Relaxed structures: Ta2WMoC4

In Ta2WMoC4, one Ta atom in 8 (site 1 of 2) was replaced by Nb or Hf. All runs used one cell of 32 atoms, in which the atoms and the lattice relaxed.

Ta2WMoC4 (P3m1), relaxed in r2SCAN:
{"group": "P3m1", "cell": {"a": 2.972, "c": 11.406}, "sites": [["C", "1c", "2/3", "1/3", 0.1249], ["C", "1c", "2/3", "1/3", 0.3669], ["C", "1c", "2/3", "1/3", 0.6252], ["C", "1c", "2/3", "1/3", 0.8831], ["Mo", "1a", 0, 0, 0.0014], ["Ta", "1a", 0, 0, 0.4993], ["Ta", "1a", 0, 0, 0.7512], ["W", "1a", 0, 0, 0.2481]]}

Ta2WMoC4 (P3m1), relaxed in PBEsol:
{"group": "P3m1", "cell": {"a": 2.953, "c": 11.371}, "sites": [["C", "1b", "1/3", "2/3", 0.1245], ["C", "1b", "1/3", "2/3", 0.3671], ["C", "1b", "1/3", "2/3", 0.6253], ["C", "1b", "1/3", "2/3", 0.8832], ["Mo", "1a", 0, 0, 0.0014], ["Ta", "1a", 0, 0, 0.4992], ["Ta", "1a", 0, 0, 0.7513], ["W", "1a", 0, 0, 0.248]]}

Ta2WMoC4 (P3m1), relaxed in r2SCAN+SOC:
{"group": "P3m1", "cell": {"a": 2.971, "c": 11.397}, "sites": [["C", "1b", "1/3", "2/3", 0.1249], ["C", "1b", "1/3", "2/3", 0.3671], ["C", "1b", "1/3", "2/3", 0.6252], ["C", "1b", "1/3", "2/3", 0.8829], ["Mo", "1a", 0, 0, 0.0013], ["Ta", "1a", 0, 0, 0.4993], ["Ta", "1a", 0, 0, 0.751], ["W", "1a", 0, 0, 0.2482]]}

Ta2WMoC4 (P3m1), relaxed in HSE06:
{"group": "P3m1", "cell": {"a": 2.96, "c": 11.356}, "sites": [["C", "1b", "1/3", "2/3", 0.1242], ["C", "1b", "1/3", "2/3", 0.3667], ["C", "1b", "1/3", "2/3", 0.6253], ["C", "1b", "1/3", "2/3", 0.8837], ["Mo", "1a", 0, 0, 0.0015], ["Ta", "1a", 0, 0, 0.4992], ["Ta", "1a", 0, 0, 0.7514], ["W", "1a", 0, 0, 0.2478]]}

Ta2WMoC4 (P3m1), relaxed in HSEsol:
{"group": "P3m1", "cell": {"a": 2.944, "c": 11.307}, "sites": [["C", "1b", "1/3", "2/3", 0.1242], ["C", "1b", "1/3", "2/3", 0.3669], ["C", "1b", "1/3", "2/3", 0.6253], ["C", "1b", "1/3", "2/3", 0.8836], ["Mo", "1a", 0, 0, 0.0014], ["Ta", "1a", 0, 0, 0.4993], ["Ta", "1a", 0, 0, 0.7514], ["W", "1a", 0, 0, 0.2479]]}

Nb substituting for Ta (site 1 of 2) in Ta2WMoC4 (P3m1), 1 in 8, relaxed in r2SCAN:
{"group": "P3m1", "cell": {"a": 5.946, "c": 11.406}, "sites": [["C", "1c", "2/3", "1/3", 0.1171], ["C", "1c", "2/3", "1/3", 0.3746], ["C", "1c", "2/3", "1/3", 0.6331], ["C", "1c", "2/3", "1/3", 0.8749], ["C", "3d", 0.1666, 0.3332, 0.633], ["C", "3d", 0.1666, 0.3333, 0.8751], ["C", "3d", 0.1674, 0.3348, 0.1166], ["C", "3d", 0.1674, 0.3348, 0.3752], ["Mo", "1a", 0, 0, 0.9987], ["Mo", "3d", 0.5, 0.0001, 0.9986], ["Nb", "1a", 0, 0, 0.2489], ["Ta", "1a", 0, 0, 0.5007], ["Ta", "3d", 0.0006, 0.5003, 0.2489], ["Ta", "3d", 0.5001, 0.0002, 0.5007], ["W", "1a", 0, 0, 0.7519], ["W", "3d", 0.5, 0, 0.7519]]}

Nb substituting for Ta (site 1 of 2) in Ta2WMoC4 (P3m1), 1 in 8, relaxed in PBEsol:
{"group": "P3m1", "cell": {"a": 5.907, "c": 11.372}, "sites": [["C", "1c", "2/3", "1/3", 0.1169], ["C", "1c", "2/3", "1/3", 0.3746], ["C", "1c", "2/3", "1/3", 0.6329], ["C", "1c", "2/3", "1/3", 0.8753], ["C", "3d", 0.1666, 0.3332, 0.6329], ["C", "3d", 0.1666, 0.3333, 0.8755], ["C", "3d", 0.1672, 0.3344, 0.1166], ["C", "3d", 0.1672, 0.3344, 0.3749], ["Mo", "1a", 0, 0, 0.9987], ["Mo", "3d", 0.5001, 0.0001, 0.9986], ["Nb", "1a", 0, 0, 0.2487], ["Ta", "1a", 0, 0, 0.5007], ["Ta", "3d", 0.0004, 0.5002, 0.2487], ["Ta", "3d", 0.5001, 0.0002, 0.5008], ["W", "1a", 0, 0, 0.7521], ["W", "3d", 0.5, 0, 0.752]]}

Nb substituting for Ta (site 1 of 2) in Ta2WMoC4 (P3m1), 1 in 8, relaxed in r2SCAN+SOC:
{"group": "P3m1", "cell": {"a": 5.944, "c": 11.399}, "sites": [["C", "1c", "2/3", "1/3", 0.1172], ["C", "1c", "2/3", "1/3", 0.3746], ["C", "1c", "2/3", "1/3", 0.6329], ["C", "1c", "2/3", "1/3", 0.8749], ["C", "3d", 0.1666, 0.3332, 0.6329], ["C", "3d", 0.1666, 0.3333, 0.8751], ["C", "3d", 0.1674, 0.3348, 0.1167], ["C", "3d", 0.1674, 0.3348, 0.3752], ["Mo", "1a", 0, 0, 0.9987], ["Mo", "3d", 0.5, 0.0001, 0.9986], ["Nb", "1a", 0, 0, 0.249], ["Ta", "1a", 0, 0, 0.5007], ["Ta", "3d", 0.0005, 0.5003, 0.249], ["Ta", "3d", 0.5001, 0.0002, 0.5007], ["W", "1a", 0, 0, 0.7519], ["W", "3d", 0.5, 0, 0.7518]]}

Nb substituting for Ta (site 1 of 2) in Ta2WMoC4 (P3m1), 1 in 8, relaxed in HSE06:
{"group": "P3m1", "cell": {"a": 5.92, "c": 11.352}, "sites": [["C", "1c", "2/3", "1/3", 0.1164], ["C", "1c", "2/3", "1/3", 0.3746], ["C", "1c", "2/3", "1/3", 0.6332], ["C", "1c", "2/3", "1/3", 0.8756], ["C", "3d", 0.1666, 0.3331, 0.6332], ["C", "3d", 0.1666, 0.3332, 0.8758], ["C", "3d", 0.1671, 0.3343, 0.3748], ["C", "3d", 0.1672, 0.3344, 0.1162], ["Mo", "1a", 0, 0, 0.9987], ["Mo", "3d", 0.5, 0.0001, 0.9986], ["Nb", "1a", 0, 0, 0.2488], ["Ta", "1a", 0, 0, 0.5006], ["Ta", "3d", 0.0005, 0.5002, 0.2486], ["Ta", "3d", 0.5001, 0.0001, 0.5007], ["W", "1a", 0, 0, 0.7522], ["W", "3d", 0, 0.5, 0.7522]]}

Nb substituting for Ta (site 1 of 2) in Ta2WMoC4 (P3m1), 1 in 8, relaxed in HSEsol:
{"group": "P3m1", "cell": {"a": 5.888, "c": 11.305}, "sites": [["C", "1c", "2/3", "1/3", 0.1165], ["C", "1c", "2/3", "1/3", 0.3745], ["C", "1c", "2/3", "1/3", 0.6331], ["C", "1c", "2/3", "1/3", 0.8756], ["C", "3d", 0.1666, 0.3331, 0.6331], ["C", "3d", 0.1666, 0.3332, 0.8758], ["C", "3d", 0.1671, 0.3342, 0.3748], ["C", "3d", 0.1672, 0.3344, 0.1163], ["Mo", "1a", 0, 0, 0.9987], ["Mo", "3d", 0.5, 0.0001, 0.9986], ["Nb", "1a", 0, 0, 0.2487], ["Ta", "1a", 0, 0, 0.5006], ["Ta", "3d", 0.0004, 0.5002, 0.2486], ["Ta", "3d", 0.5001, 0.0001, 0.5007], ["W", "1a", 0, 0, 0.7522], ["W", "3d", 0, 0.5, 0.7522]]}

Hf substituting for Ta (site 1 of 2) in Ta2WMoC4 (P3m1), 1 in 8, relaxed in r2SCAN:
{"group": "P3m1", "cell": {"a": 5.965, "c": 11.414}, "sites": [["C", "1c", "2/3", "1/3", 0.1191], ["C", "1c", "2/3", "1/3", 0.3726], ["C", "1c", "2/3", "1/3", 0.6343], ["C", "1c", "2/3", "1/3", 0.8736], ["C", "3d", 0.1666, 0.3332, 0.6331], ["C", "3d", 0.1669, 0.3339, 0.875], ["C", "3d", 0.1694, 0.3387, 0.1143], ["C", "3d", 0.1698, 0.3397, 0.378], ["Hf", "1a", 0, 0, 0.2484], ["Mo", "1a", 0, 0, 0.9977], ["Mo", "3d", 0.0004, 0.5002, 0.9984], ["Ta", "1a", 0, 0, 0.502], ["Ta", "3d", 0.004, 0.502, 0.249], ["Ta", "3d", 0.5006, 0.0012, 0.5006], ["W", "1a", 0, 0, 0.7519], ["W", "3d", 0, 0.5, 0.7519]]}

Hf substituting for Ta (site 1 of 2) in Ta2WMoC4 (P3m1), 1 in 8, relaxed in PBEsol:
{"group": "P3m1", "cell": {"a": 5.925, "c": 11.382}, "sites": [["C", "1c", "2/3", "1/3", 0.1185], ["C", "1c", "2/3", "1/3", 0.3729], ["C", "1c", "2/3", "1/3", 0.6341], ["C", "1c", "2/3", "1/3", 0.8741], ["C", "3d", 0.1666, 0.3331, 0.633], ["C", "3d", 0.1669, 0.3338, 0.8753], ["C", "3d", 0.1694, 0.3388, 0.1142], ["C", "3d", 0.1699, 0.3398, 0.3778], ["Hf", "1a", 0, 0, 0.2484], ["Mo", "1a", 0, 0, 0.9978], ["Mo", "3d", 0.0003, 0.5002, 0.9983], ["Ta", "1a", 0, 0, 0.5019], ["Ta", "3d", 0.003, 0.5015, 0.2488], ["Ta", "3d", 0.5004, 0.0007, 0.5008], ["W", "1a", 0, 0, 0.752], ["W", "3d", 0.5, 0, 0.752]]}

Hf substituting for Ta (site 1 of 2) in Ta2WMoC4 (P3m1), 1 in 8, relaxed in r2SCAN+SOC:
{"group": "P3m1", "cell": {"a": 5.962, "c": 11.407}, "sites": [["C", "1c", "2/3", "1/3", 0.1192], ["C", "1c", "2/3", "1/3", 0.3725], ["C", "1c", "2/3", "1/3", 0.6341], ["C", "1c", "2/3", "1/3", 0.8737], ["C", "3d", 0.1666, 0.3332, 0.6329], ["C", "3d", 0.1669, 0.3339, 0.8749], ["C", "3d", 0.1693, 0.3387, 0.1145], ["C", "3d", 0.1698, 0.3396, 0.3779], ["Hf", "1a", 0, 0, 0.2484], ["Mo", "1a", 0, 0, 0.9978], ["Mo", "3d", 0.0004, 0.5002, 0.9984], ["Ta", "1a", 0, 0, 0.502], ["Ta", "3d", 0.004, 0.502, 0.2491], ["Ta", "3d", 0.5006, 0.0012, 0.5006], ["W", "1a", 0, 0, 0.7518], ["W", "3d", 0, 0.5, 0.7518]]}

Hf substituting for Ta (site 1 of 2) in Ta2WMoC4 (P3m1), 1 in 8, relaxed in HSE06:
{"group": "P3m1", "cell": {"a": 5.941, "c": 11.365}, "sites": [["C", "1c", "2/3", "1/3", 0.1187], ["C", "1c", "2/3", "1/3", 0.372], ["C", "1c", "2/3", "1/3", 0.6347], ["C", "1c", "2/3", "1/3", 0.874], ["C", "3d", 0.1665, 0.3331, 0.6332], ["C", "3d", 0.1669, 0.3339, 0.8757], ["C", "3d", 0.1696, 0.3392, 0.1134], ["C", "3d", 0.17, 0.34, 0.3779], ["Hf", "1a", 0, 0, 0.2481], ["Mo", "1a", 0, 0, 0.9975], ["Mo", "3d", 0.0004, 0.5002, 0.9982], ["Ta", "1a", 0, 0, 0.5021], ["Ta", "3d", 0.0052, 0.5026, 0.2487], ["Ta", "3d", 0.5008, 0.0015, 0.5008], ["W", "1a", 0, 0, 0.7523], ["W", "3d", 0.0001, 0.5, 0.7522]]}

Hf substituting for Ta (site 1 of 2) in Ta2WMoC4 (P3m1), 1 in 8, relaxed in HSEsol:
{"group": "P3m1", "cell": {"a": 5.908, "c": 11.317}, "sites": [["C", "1c", "2/3", "1/3", 0.1187], ["C", "1c", "2/3", "1/3", 0.3721], ["C", "1c", "2/3", "1/3", 0.6345], ["C", "1c", "2/3", "1/3", 0.8741], ["C", "3d", 0.1666, 0.3331, 0.6331], ["C", "3d", 0.1669, 0.3339, 0.8757], ["C", "3d", 0.1695, 0.3391, 0.1136], ["C", "3d", 0.17, 0.3399, 0.3779], ["Hf", "1a", 0, 0, 0.2481], ["Mo", "1a", 0, 0, 0.9976], ["Mo", "3d", 0.0003, 0.5002, 0.9982], ["Ta", "1a", 0, 0, 0.502], ["Ta", "3d", 0.0048, 0.5024, 0.2487], ["Ta", "3d", 0.5007, 0.0014, 0.5008], ["W", "1a", 0, 0, 0.7522], ["W", "3d", 0.0001, 0.5, 0.7522]]}
